Computed properties of Al4P2AsSb (Pm)

This crystal was modelled from In4P2AsSb (Pm; itself made from InP by substitution) by replacing In by Al.

Our DFT code relaxed the cell in PBE, with our DFT code's soft PAW datasets, plane waves to 420 eV, Gaussian smearing of 0.02 eV. That geometry also served for the hybrid HSEsol (VASP). A copy was also relaxed with the machine-learned potential PET-OMat-S+D3(BJ).

Computing times, on virtual CPUs of a shared Intel Xeon (Granite Rapids) server
Method | k-points | One run
PBE (our DFT code) | 3×5×3 | 29 s on 1 CPU
r2SCAN (our DFT code) | 3×5×3 | 20 s on 1 CPU
HSEsol (VASP) | 2×3×2 | not given
PET-OMat-S+D3(BJ) | n/a | under 1 s on 1 CPU
One run is the wall time to compute the 8-atom cell from scratch, at fixed geometry with those k-points, plus any analysis of its bands, orbitals and charges, which differs between methods.

The formation energy's elemental references include orthorhombic P.

Band gap (eV): PBE gives 0.66, HSEsol gives 1.28
Formation energy (eV/atom): PBE gives −0.421, PET-OMat-S+D3(BJ) gives −0.351
Volume per atom (Å³): PBE gives 23.66, PET-OMat-S+D3(BJ) gives 22.92
Bulk modulus (GPa): PBE gives 67, PET-OMat-S+D3(BJ) gives 72

In PBE the gap is direct; the valence edge is mainly Sb p. The tight-binding model GFN1-xTB has no result, as it relaxes the parent to another structure.

At 0 K, PBE finds no imaginary vibration at the zone centre.

data_Al4P2AsSb
_symmetry_space_group_name_H-M 'Pm'
_symmetry_Int_Tables_number 6
_cell_length_a 7.02
_cell_length_b 4.062
_cell_length_c 7.032
_cell_angle_alpha 90
_cell_angle_beta 109.28
_cell_angle_gamma 90
loop_
_atom_site_label
_atom_site_fract_x
_atom_site_fract_y
_atom_site_fract_z
P1 0.6259 0.5 0.3771
P2 0.1256 0 0.375
As1 0.1232 0.5 0.873
Al1 0.0174 0 0.0131
Al2 0.9986 0.5 0.491
Al3 0.492 0.5 0.0192
Al4 0.4923 0 0.4783
Sb1 0.625 0 0.8733